Relaxed structures: Y3Pd2Zn

In Y3Pd2Zn, one Pd atom in 8 was replaced by Li or Co. All runs used one cell of 24 atoms, in which the atoms and the lattice relaxed.

Y3Pd2Zn (P4/mmm), relaxed in r2SCAN:
{"group": "P4/mmm", "cell": {"a": 3.544, "c": 10.388}, "sites": [["Pd", "2h", 0.5, 0.5, 0.1657], ["Y", "1a", 0, 0, 0], ["Y", "2g", 0, 0, 0.3305], ["Zn", "1d", 0.5, 0.5, 0.5]]}

Y3Pd2Zn (P4/mmm), relaxed in PBEsol:
{"group": "P4/mmm", "cell": {"a": 3.511, "c": 10.249}, "sites": [["Pd", "2h", 0.5, 0.5, 0.1657], ["Y", "1a", 0, 0, 0], ["Y", "2g", 0, 0, 0.3302], ["Zn", "1d", 0.5, 0.5, 0.5]]}

Y3Pd2Zn (P4/mmm), relaxed in r2SCAN+rVV10:
{"group": "P4/mmm", "cell": {"a": 3.529, "c": 10.34}, "sites": [["Pd", "2h", 0.5, 0.5, 0.1655], ["Y", "1a", 0, 0, 0], ["Y", "2g", 0, 0, 0.3306], ["Zn", "1d", 0.5, 0.5, 0.5]]}

Li substituting for Pd in Y3Pd2Zn (P4/mmm), 1 in 8, relaxed in r2SCAN:
{"group": "I4mm", "cell": {"a": 7.093, "c": 20.937}, "sites": [["Li", "2a", 0, 0, 0.3333], ["Pd", "2a", 0, 0, 0.1706], ["Pd", "2a", 0, 0, 0.6673], ["Pd", "2a", 0, 0, 0.8332], ["Pd", "4b", 0, 0.5, 0.165], ["Pd", "4b", 0, 0.5, 0.3324], ["Y", "8c", 0.2457, 0.2457, 0.9164], ["Y", "8c", 0.2467, 0.2467, 0.7488], ["Y", "8c", 0.2493, 0.2493, 0.5852], ["Zn", "2a", 0, 0, 0.0026], ["Zn", "2a", 0, 0, 0.4931], ["Zn", "4b", 0, 0.5, 0.0018]]}

Li substituting for Pd in Y3Pd2Zn (P4/mmm), 1 in 8, relaxed in PBEsol:
{"group": "I4mm", "cell": {"a": 7.026, "c": 20.654}, "sites": [["Li", "2a", 0, 0, 0.333], ["Pd", "2a", 0, 0, 0.1707], ["Pd", "2a", 0, 0, 0.667], ["Pd", "2a", 0, 0, 0.8331], ["Pd", "4b", 0, 0.5, 0.1653], ["Pd", "4b", 0, 0.5, 0.3326], ["Y", "8c", 0.2457, 0.2457, 0.9162], ["Y", "8c", 0.2466, 0.2466, 0.7487], ["Y", "8c", 0.2491, 0.2491, 0.5854], ["Zn", "2a", 0, 0, 0.0027], ["Zn", "2a", 0, 0, 0.4932], ["Zn", "4b", 0, 0.5, 0.0016]]}

Li substituting for Pd in Y3Pd2Zn (P4/mmm), 1 in 8, relaxed in r2SCAN+rVV10:
{"group": "I4mm", "cell": {"a": 7.063, "c": 20.841}, "sites": [["Li", "2a", 0, 0, 0.3334], ["Pd", "2a", 0, 0, 0.1702], ["Pd", "2a", 0, 0, 0.6674], ["Pd", "2a", 0, 0, 0.8329], ["Pd", "4b", 0, 0.5, 0.1653], ["Pd", "4b", 0, 0.5, 0.3324], ["Y", "8c", 0.2458, 0.2458, 0.9164], ["Y", "8c", 0.2469, 0.2469, 0.7488], ["Y", "8c", 0.2492, 0.2492, 0.5852], ["Zn", "2a", 0, 0, 0.0027], ["Zn", "2a", 0, 0, 0.4933], ["Zn", "4b", 0, 0.5, 0.0017]]}

Co substituting for Pd in Y3Pd2Zn (P4/mmm), 1 in 8, relaxed in r2SCAN:
{"group": "I4mm", "cell": {"a": 7.041, "c": 20.801}, "sites": [["Co", "2a", 0, 0, 0.3326], ["Pd", "2a", 0, 0, 0.1683], ["Pd", "2a", 0, 0, 0.6682], ["Pd", "2a", 0, 0, 0.8327], ["Pd", "4b", 0, 0.5, 0.1669], ["Pd", "4b", 0, 0.5, 0.3329], ["Y", "8c", 0.2458, 0.2458, 0.4142], ["Y", "8c", 0.2462, 0.2462, 0.2514], ["Y", "8c", 0.25, 0.25, 0.0846], ["Zn", "2a", 0, 0, 0.4998], ["Zn", "2a", 0, 0, 0.9987], ["Zn", "4b", 0, 0.5, 0.4997]]}

Co substituting for Pd in Y3Pd2Zn (P4/mmm), 1 in 8, relaxed in PBEsol:
{"group": "I4mm", "cell": {"a": 6.976, "c": 20.521}, "sites": [["Co", "2a", 0, 0, 0.3332], ["Pd", "2a", 0, 0, 0.1674], ["Pd", "2a", 0, 0, 0.6681], ["Pd", "2a", 0, 0, 0.8325], ["Pd", "4b", 0, 0.5, 0.1671], ["Pd", "4b", 0, 0.5, 0.3328], ["Y", "8c", 0.2455, 0.2455, 0.414], ["Y", "8c", 0.246, 0.246, 0.2514], ["Y", "8c", 0.25, 0.25, 0.0848], ["Zn", "2a", 0, 0, 0.5002], ["Zn", "2a", 0, 0, 0.9985], ["Zn", "4b", 0, 0.5, 0.4997]]}

Co substituting for Pd in Y3Pd2Zn (P4/mmm), 1 in 8, relaxed in r2SCAN+rVV10:
{"group": "I4mm", "cell": {"a": 7.011, "c": 20.705}, "sites": [["Co", "2a", 0, 0, 0.3326], ["Pd", "2a", 0, 0, 0.1682], ["Pd", "2a", 0, 0, 0.6684], ["Pd", "2a", 0, 0, 0.8326], ["Pd", "4b", 0, 0.5, 0.1671], ["Pd", "4b", 0, 0.5, 0.3328], ["Y", "8c", 0.2458, 0.2458, 0.4143], ["Y", "8c", 0.2463, 0.2463, 0.2514], ["Y", "8c", 0.25, 0.25, 0.0845], ["Zn", "2a", 0, 0, 0.4998], ["Zn", "2a", 0, 0, 0.9987], ["Zn", "4b", 0, 0.5, 0.4997]]}
